Sr3Zn2P4 (C2/m)

The starting structure is a calculated one, made by putting other elements into a structure from the Materials Project or the Crystallography Open Database and relaxing it with the learned potential PET-OMat.

We optimised the atoms and lattice with plane-wave PBEsol in VASP, keeping the symmetry. For comparison we relaxed it with the machine-learned potential PET-MAD-S 1.6 and r2SCAN (VASP).

Computing times, on virtual CPUs of a shared AMD EPYC server
Method | k-points | One run
PBEsol (VASP) | 6×4×6 | 3.9 min on 1 CPU
r2SCAN (VASP) | 6×4×6 | 3.4 min on 6 CPUs
PET-MAD-S 1.6 | n/a | under 1 s on 1 CPU
One run is the wall time to compute the 9-atom cell from scratch, at fixed geometry with those k-points, plus any analysis of its bands, orbitals and charges, which differs between methods.

The formation energy's elemental references include orthorhombic P.

Monoclinic, C2/m (No. 12), with a = 15.611 Å, b = 4.150 Å, c = 6.675 Å, β = 112.7°
P 4i (0.2060, 0, 0.180), 4i (0.4907, 0, 0.325)
Zn 4i (0.3299, 0, 0.033)
Sr 2a (0, 0, 0), 4i (0.1435, 0, 0.578)

Property | Method and value
Formation energy (eV/atom) | PBEsol gives −0.876, PET-MAD-S 1.6 gives −1.041
Volume per atom (Å³) | PBEsol gives 22.17, PET-MAD-S 1.6 gives 22.83, r2SCAN gives 22.91
Bulk modulus (GPa) | PBEsol gives 59, PET-MAD-S 1.6 gives 55
Shear modulus (GPa) | PBEsol gives 39, PET-MAD-S 1.6 gives 37
Debye temperature from elasticity (K) | PBEsol gives 352, PET-MAD-S 1.6 gives 344
Highest TO phonon at Γ (cm⁻¹) | PBEsol gives 417, PET-MAD-S 1.6 gives 405

It has no band gap in PBEsol.

At 0 K, PBEsol finds no imaginary vibration at the zone centre.